Relaxed structures: Ag2BiO3

In Ag2BiO3, one O atom in 12 (site 1 of 3) was replaced by P or Br. All runs used one cell of 24 atoms, in which the atoms and the lattice relaxed.

Ag2BiO3 (Pnn2), relaxed in r2SCAN:
{"group": "Pnn2", "cell": {"a": 6.043, "b": 6.3, "c": 9.591}, "sites": [["Ag", "4c", 0.0281, 0.254, 0.9977], ["Ag", "4c", 0.2466, 0.001, 0.2549], ["Bi", "2a", 0, 0, 0.6438], ["Bi", "2b", 0, 0.5, 0.3535], ["O", "4c", 0.1085, 0.7135, 0.5059], ["O", "4c", 0.1736, 0.6843, 0.1947], ["O", "4c", 0.1972, 0.8214, 0.8168]]}

Ag2BiO3 (Pnn2), relaxed in r2SCAN+D3(BJ)-ATM:
{"group": "Pnn2", "cell": {"a": 6.021, "b": 6.298, "c": 9.532}, "sites": [["Ag", "4c", 0.0281, 0.2553, 0.9971], ["Ag", "4c", 0.2469, 0.0013, 0.2542], ["Bi", "2a", 0, 0, 0.6432], ["Bi", "2b", 0, 0.5, 0.3537], ["O", "4c", 0.1089, 0.7118, 0.5074], ["O", "4c", 0.1738, 0.6846, 0.1949], ["O", "4c", 0.1974, 0.8214, 0.8166]]}

P substituting for O (site 1 of 3) in Ag2BiO3 (Pnn2), 1 in 12, relaxed in r2SCAN:
24
Lattice="6.3005 0.056 0.0364 0.0607 6.3045 0.3025 0.0557 0.4667 9.7331" pbc="T T T"
Ag 0.311 1.659 0.219
O 3.872 5.012 0.511
Bi 3.094 3.221 1.457
O 5.27 1.971 1.982
O 1.169 4.247 1.987
Ag 4.801 6.285 2.745
Ag 1.477 6.106 2.893
O 1.724 1.748 3.195
O 4.474 4.273 3.319
Bi 6.274 3.044 3.524
Ag 3.264 1.64 4.746
O 5.38 1.823 5.074
Ag 3.557 4.933 5.211
P 1.161 4.781 5.283
Bi 6.33 0.581 6.548
O 1.784 1.793 6.598
O 4.458 5.68 7.15
Ag 1.631 3.692 7.418
Ag 4.887 3.667 7.687
O 5.345 1.639 8.111
O 1.347 5.576 8.301
Bi 3.19 0.553 8.372
O 2.375 2.794 9.297
Ag 6.132 5.297 9.995

P substituting for O (site 1 of 3) in Ag2BiO3 (Pnn2), 1 in 12, relaxed in PBEsol:
24
Lattice="6.2622 0.0545 0.0284 0.0588 6.2575 0.3176 0.043 0.4887 9.6878" pbc="T T T"
Ag 0.306 1.682 0.254
O 3.869 5.017 0.56
Bi 3.079 3.199 1.475
O 5.193 1.956 1.947
O 1.138 4.254 1.988
Ag 4.728 6.244 2.733
Ag 1.436 6.069 2.915
O 1.719 1.738 3.168
O 4.373 4.251 3.301
Bi 6.213 3.043 3.518
Ag 3.245 1.577 4.671
O 5.304 1.836 5.078
Ag 3.558 4.906 5.217
P 1.18 4.792 5.251
Bi 0.038 0.528 6.485
O 1.81 1.801 6.542
O 4.453 5.625 7.111
Ag 1.63 3.683 7.374
Ag 4.901 3.657 7.652
O 5.306 1.655 8.089
Bi 3.162 0.607 8.326
O 1.323 5.532 8.294
O 2.337 2.72 9.245
Ag 6.07 5.272 9.931

P substituting for O (site 1 of 3) in Ag2BiO3 (Pnn2), 1 in 12, relaxed in r2SCAN+D3(BJ)-ATM:
24
Lattice="6.2689 0.054 0.0476 0.0591 6.2879 0.3052 0.0729 0.4715 9.6896" pbc="T T T"
Ag 0.326 1.643 0.219
O 3.844 5.024 0.547
Bi 3.09 3.206 1.463
O 5.251 1.962 1.986
O 1.163 4.233 1.974
Ag 4.765 6.265 2.749
Ag 1.476 6.095 2.866
O 1.73 1.75 3.168
O 4.442 4.248 3.314
Bi 6.25 3.039 3.525
Ag 3.257 1.615 4.722
O 5.361 1.828 5.077
P 1.155 4.786 5.246
Ag 3.553 4.917 5.21
Bi 6.311 0.575 6.532
O 1.789 1.792 6.562
O 4.447 5.667 7.136
Ag 1.634 3.691 7.376
Ag 4.873 3.657 7.678
O 5.333 1.631 8.1
Bi 3.184 0.569 8.35
O 1.348 5.565 8.269
O 2.396 2.801 9.243
Ag 6.108 5.291 9.965

Br substituting for O (site 1 of 3) in Ag2BiO3 (Pnn2), 1 in 12, spin-polarized, relaxed in r2SCAN:
24
Lattice="6.1326 0.0015 0.2155 0.0097 6.3384 0.3089 0.3495 0.4783 10.1507" pbc="T T T"
O 2.332 1.384 0.242
Ag 5.866 4.821 0.513
Bi 3.048 3.053 1.674
O 1.108 4.168 1.923
O 5.012 1.744 2.175
Ag 1.583 6.181 2.541
Ag 4.606 6.095 2.945
O 1.952 1.777 3.174
O 4.186 4.118 3.515
Bi 6.06 2.877 3.657
Ag 3.05 1.662 5.128
O 5.275 1.837 5.383
Br 1.179 4.81 5.403
Ag 3.922 5.043 5.58
Bi 6.361 0.845 7.017
O 2.447 1.932 7.379
O 4.547 5.898 7.541
Ag 1.961 3.834 8.198
Ag 4.919 3.897 8.282
O 5.214 1.809 8.634
Bi 3.335 0.621 8.815
O 1.565 5.847 8.758
Ag 0.474 2.123 10.191
O 4.06 5.479 10.403

Br substituting for O (site 1 of 3) in Ag2BiO3 (Pnn2), 1 in 12, spin-polarized, relaxed in PBEsol:
24
Lattice="6.1221 0.0068 0.1987 0.0145 6.2816 0.3042 0.3247 0.4713 10.059" pbc="T T T"
O 2.309 1.342 0.28
Ag 5.86 4.747 0.487
Bi 3.046 3.061 1.647
O 1.125 4.201 1.909
O 4.996 1.769 2.11
Ag 1.566 6.163 2.551
Ag 4.604 6.092 2.902
O 1.917 1.765 3.183
O 4.15 4.148 3.463
Bi 6.047 2.901 3.632
Ag 3.088 1.593 5.032
Br 1.193 4.816 5.331
O 5.236 1.881 5.372
Ag 3.898 5.007 5.514
Bi 0.235 0.822 6.746
O 2.389 1.887 7.266
O 4.534 5.791 7.453
Ag 1.924 3.769 8.059
Ag 4.901 3.828 8.177
O 5.186 1.782 8.576
Bi 3.306 0.578 8.738
O 1.53 5.734 8.661
Ag 0.476 2.145 10.086
O 4.045 5.332 10.316

Br substituting for O (site 1 of 3) in Ag2BiO3 (Pnn2), 1 in 12, spin-polarized, relaxed in r2SCAN+D3(BJ)-ATM:
24
Lattice="6.097 0.0043 0.2434 0.0139 6.32 0.3087 0.3951 0.4783 10.1184" pbc="T T T"
O 2.325 1.385 0.258
Ag 5.83 4.811 0.544
Bi 3.047 3.045 1.677
O 1.105 4.15 1.912
O 4.992 1.73 2.198
Ag 1.578 6.159 2.533
Ag 4.581 6.071 2.974
O 1.945 1.765 3.174
O 4.153 4.099 3.538
Bi 6.031 2.869 3.676
Ag 3.04 1.646 5.115
O 5.251 1.826 5.392
Br 1.188 4.774 5.392
Ag 3.916 5.025 5.604
Bi 0.288 0.851 6.761
O 2.493 1.946 7.366
O 4.581 5.889 7.538
Ag 2.002 3.842 8.182
Ag 4.952 3.892 8.283
O 5.245 1.806 8.627
O 1.596 5.852 8.725
Bi 3.367 0.63 8.797
Ag 0.521 2.141 10.152
O 4.074 5.462 10.382
